Relaxed structures: Al3B2P5

In Al3B2P5, one P atom in 15 (next to 1 Al and 3 B) was replaced by C or S. All runs used one cell of 30 atoms, in which the atoms and the lattice relaxed.

Al3B2P5 (Cm), relaxed in PBE (VASP):
{"group": "Cm", "cell": {"a": 6.222, "b": 18.474, "c": 3.578, "beta": 125.07}, "sites": [["Al", "2a", 0.0034, 0.5, 0.0036], ["Al", "4b", 0.4983, 0.3874, 0.9984], ["B", "4b", 0.4854, 0.209, 0.9852], ["P", "2a", 0.2892, 0.5, 0.7891], ["P", "4b", 0.2071, 0.2867, 0.7071], ["P", "4b", 0.288, 0.1153, 0.7879]]}

C substituting for P (next to 1 Al and 3 B) in Al3B2P5 (Cm), 1 in 15, relaxed in PBE (VASP):
30
Lattice="-3.4969 -0.0005 5.0387 6.9823 0.0187 5.0307 1.7652 9.1964 -2.5086" pbc="T T T"
P 1.782 9.191 -1.422
Al -0.009 2.069 0.043
Al 3.546 9.199 0.062
P -0.044 7.052 0.985
P 3.571 7.063 1.114
P -0.046 3.955 1.427
P 3.519 3.987 1.517
Al -1.747 7.138 2.546
Al 1.721 7.114 2.501
B -1.732 3.858 2.584
B 1.733 3.895 2.554
Al 5.292 6.825 2.72
B 5.251 4.086 2.798
P 5.239 9.096 3.51
P -1.738 2.137 3.586
P 1.745 2.163 3.559
P 5.231 2.193 3.558
P 1.755 9.195 3.558
C 5.252 5.237 4.01
P -1.793 5.275 3.981
P 1.788 5.284 3.974
B 6.724 5.367 4.95
B 3.794 5.366 4.97
Al 0.023 2.113 5.11
Al 3.492 2.07 5.104
B 0.005 5.382 5.113
P 3.477 7.036 6.074
P 3.526 3.986 6.508
Al 5.196 0.033 7.543
Al 1.755 0.017 7.563

S substituting for P (next to 1 Al and 3 B) in Al3B2P5 (Cm), 1 in 15, spin-polarized, relaxed in PBE (VASP):
30
Lattice="-3.6171 -0.0065 5.0009 7.4206 0.0072 5.1313 1.8206 9.1962 -2.5039" pbc="T T T"
Al 3.672 9.188 -0.045
B 0.603 5.419 0.352
P 0.051 0.021 0.97
P 0.057 7.118 1.055
P 3.671 7.08 1.075
P 0.144 3.927 1.508
P 3.663 3.882 1.482
Al 1.858 7.13 2.532
B 1.897 3.789 2.636
B 5.389 3.839 2.617
B -1.718 3.876 2.582
Al 5.436 7.126 2.571
P -1.768 2.125 3.522
P 1.91 2.067 3.635
P 1.95 9.187 3.639
P 5.526 2.168 3.716
P 5.565 9.152 3.728
P -1.62 5.297 4.002
P 1.856 5.261 4.005
S 5.247 5.278 3.989
Al 0.042 2.028 5.009
Al 7.429 2.144 5.076
B 0.124 5.334 5.088
B 3.563 5.354 5.119
Al 3.686 2.041 5.153
P 3.71 7.036 6.208
P 3.675 3.952 6.59
Al 5.659 0.018 7.537
Al 1.901 0.012 7.642
Al 5.619 7.099 7.584
